Relaxed structures: Fe2Co4InSb

Shear strain was applied to Fe2Co4InSb between [11-20] and [1-100]. The strain is the decrease of the right angle between them, in hundredths of a radian. Indices refer to the conventional cell of the ordered crystal (R-3m). Only the atoms relaxed in the strained cells.

Fe2Co4InSb (R-3m), +2.25% shear strain between [11-20] and [1-100], spin-polarized, relaxed in PBE:
{"group": "P-1", "cell": {"a": 4.201, "b": 4.242, "c": 7.333, "alpha": 73.41, "beta": 73.47, "gamma": 60.97}, "sites": [["Co", "2i", 0.1279, 0.1255, 0.617], ["Co", "2i", 0.3769, 0.3806, 0.8686], ["Fe", "2i", 0.2532, 0.2522, 0.2404], ["In", "1a", 0, 0, 0], ["Sb", "1h", 0.5, 0.5, 0.5]]}

Fe2Co4InSb (R-3m), +4.5% shear strain between [11-20] and [1-100], spin-polarized, relaxed in PBE:
{"group": "P-1", "cell": {"a": 4.16, "b": 4.243, "c": 7.325, "alpha": 73.61, "beta": 73.73, "gamma": 61.95}, "sites": [["Co", "2i", 0.1285, 0.1229, 0.617], ["Co", "2i", 0.3763, 0.3844, 0.8687], ["Fe", "2i", 0.2531, 0.2513, 0.2405], ["In", "1a", 0, 0, 0], ["Sb", "1h", 0.5, 0.5, 0.5]]}

Fe2Co4InSb (R-3m), +6.75% shear strain between [11-20] and [1-100], spin-polarized, relaxed in PBE:
{"group": "P-1", "cell": {"a": 4.119, "b": 4.244, "c": 7.318, "alpha": 73.82, "beta": 74.0, "gamma": 62.93}, "sites": [["Co", "2i", 0.1295, 0.1201, 0.6171], ["Co", "2i", 0.375, 0.3884, 0.8689], ["Fe", "2i", 0.2531, 0.2503, 0.2408], ["In", "1a", 0, 0, 0], ["Sb", "1h", 0.5, 0.5, 0.5]]}
